Magnetic moments of Cd3Mn2O7 (I4/mmm)

The starting structure is that of Ca3Mn2O7 (I4/mmm), with Ca replaced by Cd.

Method
VASP relaxed the atoms and the lattice in PBE+U, with PBE PAW potentials (O, Mn_pv, Cd), a 520 eV cutoff, Gaussian smearing of 0.05 eV, U = 3.9 eV on Mn d and 4×4×4 k-points along the computed cell's own vectors. r2SCAN was run once at that geometry, with no U, from the same starting spins. The spins are collinear and spin–orbit coupling is left out, so no moment has an orbital part. An atom's moment is the part within a sphere round it, so the atoms' moments needn't add up to the cell's. In a test, such moments on V to Ni lay typically 0.2 to 0.4 μB from measured ordered moments. In a test, a search of spin orders like the one below ended with antiparallel spins for three in four known antiferromagnets, and with parallel ones for seven in eight ferromagnets.

Computing times, on virtual CPUs of a shared Intel Xeon server
Method | k-points | Work | Runs | Total CPU time
PBE+U (VASP) | 4×4×4 | 1 cell of 24 atoms, relaxed | 9 | 2.8 h
r2SCAN (VASP) | 4×4×4 | 1 cell of 24 atoms, fixed geometry | 1 | 54 min
A total includes any relaxation, mostly from another method's geometry, and further runs for band edges, spin states, other properties or references, whose cells and meshes can differ.

A machine-learned potential finds that the relaxed structure, once disturbed, distorts and gains about 126 meV per atom or more. The PBE+U formation energy is against the pure elements, each relaxed by the same method but with no U on Mn. It includes the fitted corrections of Wang et al. (2021) that the Materials Project uses: −0.687 eV for each O and −1.668 eV for each Mn. In a test on known compounds, such values lay typically 0.05 eV per atom from measured enthalpies, and over 0.18 in one case of ten. It doesn't show whether the crystal is stable against other compounds.

Structure
The crystal is tetragonal (I4/mmm). Its 24-atom cell in POSCAR format:
Cd3Mn2O7
1.0
3.7649 3.7649 0
-3.7649 3.7649 0
-1.8824 1.8824 9.7005
O Mn Cd
14 4 6
Direct
0 0 0
0.5 0.699 0.6019
0.5 0.301 0.3981
0.25 0.8487 0.8027
0.75 0.8487 0.8027
0.75 0.1513 0.1973
0.25 0.1513 0.1973
0.5 0.5 0
0 0.199 0.6019
0 0.801 0.3981
0.75 0.3487 0.8027
0.25 0.3487 0.8027
0.25 0.6513 0.1973
0.75 0.6513 0.1973
0.5 0.6002 0.7996
0.5 0.3998 0.2004
0 0.1002 0.7996
0 0.8998 0.2004
0.5 0 0
0.5 0.813 0.3741
0.5 0.187 0.6259
0 0.5 0
0 0.313 0.3741
0 0.687 0.6259

Spin moments in μB, in the same order of atoms:
PBE+U: 0.00 −0.05 0.05 0.00 0.00 0.00 0.00 0.00 0.05 −0.05 0.00 0.00 0.00 0.00 2.97 −2.97 −2.97 2.97 0.00 0.00 0.00 0.00 0.00 0.00
r2SCAN: 0.00 −0.02 0.02 0.00 0.00 0.00 0.00 0.00 0.02 −0.02 0.00 0.00 0.00 0.00 2.75 −2.75 −2.75 2.75 0.00 0.00 0.00 0.00 0.00 0.00

Results
Net spin moment of the 24-atom cell: PBE+U gives 0.00 μB, r2SCAN gives 0.00 μB
Formation energy: PBE+U gives −1.416 eV/atom
Volume: PBE+U gives 11.46 Å³ per atom

In PBE+U the state given has antiparallel spins that cancel, and a gap at the computed k-points. Its spins started with sizes of 5 μB on Mn. The cell was doubled to hold this order. The crystal was first relaxed from a start with parallel spins, and two other patterns of signs were then tried at that geometry. The lower lay 4 meV per atom of Mn below the first state, so it was relaxed in its turn and is the one given. The first had parallel spins, with a net moment of 12.36 μB for this cell. So small a difference leaves the true order open. The relaxation kept the symmetry of the atoms and their starting spins. Any distortions of under 0.02 Å were then averaged out.